Trigonal Au4InSb from first principles

Au4InSb was built from Au4InSn (R3; itself made from Au5Sn by substitution) by replacing Sn by Sb.

PBEsol: plane-wave DFT (VASP), gave the structure
PET-OMat-S: machine-learned potential, relaxed for itself

Computing times, on virtual CPUs of a shared server
Method | k-points | One run
PBEsol (VASP) | 8×8×8 | 4.8 min on 1 CPU
PET-OMat-S | n/a | under 1 s on 1 CPU
One run is the wall time to compute the 6-atom cell from scratch, at fixed geometry with those k-points, plus any analysis of its bands, orbitals and charges, which differs between methods.

A machine-learned potential finds that this structure, once disturbed, distorts and gains at least 16 meV per atom.

Property | Method and value
Formation energy (eV/atom) | PBEsol gives −0.048, PET-OMat-S gives −0.051
Volume per atom (Å³) | PBEsol gives 19.70, PET-OMat-S gives 20.81

It has no band gap in PBEsol.

At 0 K, PET-OMat-S finds a vibration that is very soft or unstable.

data_Au4InSb
_symmetry_space_group_name_H-M 'R3'
_symmetry_Int_Tables_number 146
_cell_length_a 5.541
_cell_length_b 5.541
_cell_length_c 13.338
_cell_angle_alpha 90
_cell_angle_beta 90
_cell_angle_gamma 120
loop_
_atom_site_label
_atom_site_fract_x
_atom_site_fract_y
_atom_site_fract_z
In1 0 0 0.3003
Sb1 0 0 0.038
Au1 0.5795 0.0002 0.1655
Au2 0 0 0.665